Crystal record: Cs2RbBr3 (P-3m1)

The starting structure is a calculated one from the Open Quantum Materials Database.

Method
HSE06: hybrid DFT (VASP), gave the structure
r2SCAN: meta-GGA DFT (VASP), relaxed for itself
MACE-MPA-0: machine-learned potential, relaxed for itself

Computing times, on virtual CPUs of a shared Intel Xeon server
Method | k-points | One run
HSE06 (VASP) | 5×5×2 | not given
r2SCAN (VASP) | 6×6×2 | not given
r2SCAN+D3(BJ) (GPAW) | 6×6×2 | 2.3 min on 2 CPUs
mBEEF (VASP) | 6×6×2 | not given
sX-LDA (VASP) | 3×3×1 | not given
HSE06+BSE (VASP) | 6×6×2 | not given
MACE-MPA-0 | n/a | under 1 s on 1 CPU
One run is the wall time to compute the 6-atom cell from scratch, at fixed geometry with those k-points, plus any analysis of its bands, orbitals and charges, which differs between methods. Semilocal runs correct the energies, forces and stresses of HSE06 (VASP) for a coarse k-mesh, and a single run's time leaves them out. The time of a method with +BSE in its name includes its semilocal bands and screening, but not the run whose gap it borrows.

The formation energy's elemental references include the Br2 molecule.

Structure
{"space_group": "P-3m1 (No. 164)", "abc_angstrom": [5.106, 5.106, 12.536], "angles": [90, 90, 120], "sites": [["Br", "1b", 0, 0, 0.5], ["Br", "2d", 0.6667, 0.3333, 0.1547], ["Rb", "1a", 0, 0, 0], ["Cs", "2d", 0.3333, 0.6667, 0.3274]]}

Cs has 6 Br at 3.66 Å; Rb has 6 Br at 3.53 Å.

Properties
Property | HSE06 | r2SCAN | MACE-MPA-0
Band gap (eV) | 5.41 | 4.87 | n/a
Formation energy (eV/atom) | −1.955 | −2.102 | −1.910
Volume per atom (Å³) | 47.18 | 46.38 | 47.20
Bulk modulus (GPa) | n/a | n/a | 11
Harmonic-mean electron mass (m_e) | n/a | 0.386 | n/a
Shear modulus (GPa) | n/a | n/a | 5

In HSE06 the gap is direct; the valence edge is mainly Br p; the conduction edge is mainly Br s and Cs s. Local-orbital LDA in the program SIESTA disagrees on the volume per atom, giving 40.92 Å³. Excitons were added by the Bethe-Salpeter equation (HSE06+BSE, in VASP), on PBEsol bands moved rigidly to the gap of HSE06. In tests, such excitons' binding energies lay up to 35% above those of published calculations. The ions are held still. In a polar crystal their screening weakens the real binding, at times severalfold if it is well under 1 eV. The equation's k-mesh and limited bands can put its refractive index 5% off, or 10% near the absorption edge. HSE06's gap is often 1 to 3 eV too narrow in a wide-gap crystal, and about 1 eV in a thin film, which puts the excitons too low by as much, and an index up to 15% too high. In HSE06+BSE, the lowest direct exciton's binding energy is 0.91 eV, the lowest bright exciton's energy is 4.50 eV and the mean refractive index at 589 nm is 1.78. The binding energy counts from the smallest direct gap, and that exciton is bright.

Stability
At 0 K, PBEsol in the program VASP finds no imaginary vibration at the zone centre.